Relaxed structures: Hf3W3C4Si2

One point defect at a time was put into Hf3W3C4Si2: W-on-Hf antisite (site 2 of 3); Hf vacancy (site 3 of 3). The perfect cell has 48 atoms. Its lattice was held, and the atoms relaxed.

A neutral W-on-Hf antisite (site 2 of 3) in Hf3W3C4Si2 (P3m1), 48-atom cell, relaxed in r2SCAN (doubtful: the cells may differ in a second way, such as a distortion that only some of them made, so their differences needn't come from the stated change):
{"group": "P3m1", "cell": {"a": 6.417, "c": 17.616}, "sites": [["C", "1a", 0, 0, 0.0743], ["C", "1a", 0, 0, 0.4294], ["C", "1b", "1/3", "2/3", 0.5718], ["C", "1b", "1/3", "2/3", 0.9164], ["C", "3d", 0.001, 0.5005, 0.0746], ["C", "3d", 0.3313, 0.1657, 0.5674], ["C", "3d", 0.3411, 0.1705, 0.9174], ["C", "3d", 0.5062, 0.0123, 0.4278], ["Hf", "1b", "1/3", "2/3", 0.1454], ["Hf", "1c", "2/3", "1/3", 0.9952], ["Hf", "3d", 0.0007, 0.5004, 0.644], ["Hf", "3d", 0.1676, 0.3352, 0.9954], ["Hf", "3d", 0.333, 0.1665, 0.1445], ["Si", "1c", "2/3", "1/3", 0.2621], ["Si", "1c", "2/3", "1/3", 0.7542], ["Si", "3d", 0.1415, 0.2829, 0.751], ["Si", "3d", 0.1638, 0.3276, 0.2625], ["W", "1a", 0, 0, 0.6269], ["W", "1a", 0, 0, 0.8625], ["W", "1b", "1/3", "2/3", 0.3618], ["W", "1c", "2/3", "1/3", 0.5139], ["W", "3d", 0.0022, 0.5011, 0.8523], ["W", "3d", 0.1813, 0.3627, 0.4927], ["W", "3d", 0.3348, 0.1674, 0.3657]]}

A neutral W-on-Hf antisite (site 2 of 3) in Hf3W3C4Si2 (P3m1), 48-atom cell, relaxed in PBEsol (doubtful: the cells may differ in a second way, such as a distortion that only some of them made, so their differences needn't come from the stated change):
{"group": "P3m1", "cell": {"a": 6.348, "c": 17.703}, "sites": [["C", "1a", 0, 0, 0.0735], ["C", "1a", 0, 0, 0.4315], ["C", "1b", "1/3", "2/3", 0.5724], ["C", "1b", "1/3", "2/3", 0.9168], ["C", "3d", 0.0009, 0.5005, 0.0737], ["C", "3d", 0.332, 0.166, 0.5673], ["C", "3d", 0.3408, 0.1704, 0.9175], ["C", "3d", 0.5031, 0.0063, 0.4277], ["Hf", "1b", "1/3", "2/3", 0.1444], ["Hf", "1c", "2/3", "1/3", 0.9953], ["Hf", "3d", 0.0004, 0.5002, 0.6429], ["Hf", "3d", 0.1675, 0.335, 0.9954], ["Hf", "3d", 0.3333, 0.1667, 0.1435], ["Si", "1c", "2/3", "1/3", 0.2617], ["Si", "1c", "2/3", "1/3", 0.7538], ["Si", "3d", 0.1429, 0.2858, 0.7507], ["Si", "3d", 0.1636, 0.3273, 0.2617], ["W", "1a", 0, 0, 0.6273], ["W", "1a", 0, 0, 0.8624], ["W", "1b", "1/3", "2/3", 0.3624], ["W", "1c", "2/3", "1/3", 0.5086], ["W", "3d", 0.002, 0.501, 0.8529], ["W", "3d", 0.1792, 0.3584, 0.4965], ["W", "3d", 0.3323, 0.1661, 0.3669]]}

A neutral Hf vacancy (site 3 of 3) in Hf3W3C4Si2 (P3m1), 48-atom cell, relaxed in r2SCAN (doubtful: the cells may differ in a second way, such as a distortion that only some of them made, so their differences needn't come from the stated change):
{"group": "P3m1", "cell": {"a": 6.417, "c": 17.616}, "sites": [["C", "1b", "1/3", "2/3", 0.0724], ["C", "1b", "1/3", "2/3", 0.4185], ["C", "1c", "2/3", "1/3", 0.5635], ["C", "1c", "2/3", "1/3", 0.9189], ["C", "3d", 0.167, 0.3339, 0.5686], ["C", "3d", 0.1698, 0.3396, 0.9158], ["C", "3d", 0.3359, 0.1679, 0.4292], ["C", "3d", 0.3435, 0.1717, 0.0776], ["Hf", "1b", "1/3", "2/3", 0.6482], ["Hf", "1c", "2/3", "1/3", 0.1463], ["Hf", "3d", 0.1639, 0.3278, 0.1401], ["Hf", "3d", 0.3349, 0.1675, 0.6364], ["Hf", "3d", 0.501, 0.002, 0.9959], ["Si", "1a", 0, 0, 0.2611], ["Si", "1a", 0, 0, 0.754], ["Si", "3d", 0.0015, 0.5008, 0.2618], ["Si", "3d", 0.5111, 0.0221, 0.7553], ["W", "1a", 0, 0, 0.4882], ["W", "1b", "1/3", "2/3", 0.8504], ["W", "1c", "2/3", "1/3", 0.3746], ["W", "3d", 0.0372, 0.5186, 0.5], ["W", "3d", 0.1629, 0.3258, 0.3631], ["W", "3d", 0.3211, 0.1605, 0.859]]}

A neutral Hf vacancy (site 3 of 3) in Hf3W3C4Si2 (P3m1), 48-atom cell, relaxed in PBEsol (doubtful: the cells may differ in a second way, such as a distortion that only some of them made, so their differences needn't come from the stated change):
{"group": "P3m1", "cell": {"a": 6.348, "c": 17.703}, "sites": [["C", "1b", "1/3", "2/3", 0.0719], ["C", "1b", "1/3", "2/3", 0.4202], ["C", "1c", "2/3", "1/3", 0.562], ["C", "1c", "2/3", "1/3", 0.9195], ["C", "3d", 0.1666, 0.3332, 0.5679], ["C", "3d", 0.1677, 0.3355, 0.9174], ["C", "3d", 0.3351, 0.1676, 0.4291], ["C", "3d", 0.3422, 0.1711, 0.0766], ["Hf", "1b", "1/3", "2/3", 0.6458], ["Hf", "1c", "2/3", "1/3", 0.1455], ["Hf", "3d", 0.1642, 0.3284, 0.1396], ["Hf", "3d", 0.3349, 0.1675, 0.6367], ["Hf", "3d", 0.5007, 0.0015, 0.9961], ["Si", "1a", 0, 0, 0.2602], ["Si", "1a", 0, 0, 0.7538], ["Si", "3d", 0.0018, 0.5009, 0.2606], ["Si", "3d", 0.5082, 0.0164, 0.7551], ["W", "1a", 0, 0, 0.492], ["W", "1b", "1/3", "2/3", 0.8521], ["W", "1c", "2/3", "1/3", 0.3723], ["W", "3d", 0.0301, 0.5151, 0.4999], ["W", "3d", 0.1632, 0.3264, 0.3642], ["W", "3d", 0.3243, 0.1622, 0.8597]]}
